Trigonal Ir5Ni7 from first principles

Ir5Ni7 was built from Rh5Co7 (P3m1; itself made from Co by substitution) by replacing Rh by Ir, then replacing Co by Ni.

How was it computed?
PBEsol: plane-wave DFT (our DFT code), gave the structure
HSE06: hybrid DFT (our DFT code), at the PBEsol geometry
SevenNet-0: machine-learned potential, relaxed for itself

Computing times, on virtual CPUs of a shared AMD EPYC server
Method | k-points | One run
PBEsol (our DFT code) | 14×14×1 | 1.7 min on 2 CPUs
r2SCAN (Quantum ESPRESSO) | 14×14×1 | not given
HSE06 (our DFT code) | 13×13×1 | 2.5 min on 12 CPUs
SevenNet-0 | n/a | under 1 s on 1 CPU
PBEsol+DMFT (w2dynamics) | 14×14×2 | not given
One run is the wall time to compute the 12-atom cell from scratch, at fixed geometry with those k-points, plus any analysis of its bands, orbitals and charges, which differs between methods. DMFT's k-points and times are for primitive cells, which can have fewer atoms, and one run covers its bands and all the iterations of its loop.

HSE06 tends to make a metal's bands too wide and its moments too large, so a GGA is often nearer to measurement. Bulk Ir5Ni7 was computed with parallel spins. At its relaxed geometry under PBEsol, one antiparallel start ends within 15 meV per magnetic atom, so the true order is left open.

Where are the atoms?
The crystal is trigonal (P3m1). Its primitive cell in POSCAR format:
Ir5Ni7
1.0
2.6389 0 0
-1.3195 2.2854 0
0 0 24.3328
Ni Ir
7 5
Direct
0.6667 0.3333 0.0426
0.6667 0.3333 0.2107
0 0 0.2889
0.6667 0.3333 0.3671
0 0 0.6279
0 0 0.7957
0.6667 0.3333 0.875
0 0 0.1269
0 0 0.4517
0.6667 0.3333 0.5429
0.6667 0.3333 0.7123
0 0 0.9583

What does the calculation predict?
Formation energy (eV/atom): PBEsol gives 0.096, SevenNet-0 gives 0.073
Spin moment per atom (μB): PBEsol gives 0.06, HSE06 gives 0.80
Volume per atom (Å³): PBEsol gives 12.23, SevenNet-0 gives 12.63
Bulk modulus (GPa): SevenNet-0 gives 264

It has no band gap in PBEsol, and the states at the Fermi level are mainly Ni d and Ir d. It has none in HSE06 either. With 19×19×2 k-points in place of 14×14×1, PBEsol gives a spin moment per atom of 0.09 μB. mBEEF in the program VASP has no result, as it failed a test of convergence. Dynamical mean-field theory (PBEsol+DMFT in w2dynamics; U = 8.5 eV and J = 0.93 eV on Ni d) describes the paramagnet at 600 K. Such results depend on U and J. The paramagnet is a Fermi liquid. It has a mass enhancement of 1.6 and no large unscreened d moment.

What is known of its stability?
At 0 K, SevenNet-0 finds no imaginary vibration at the zone centre. In PBEsol it is unstable against its elements.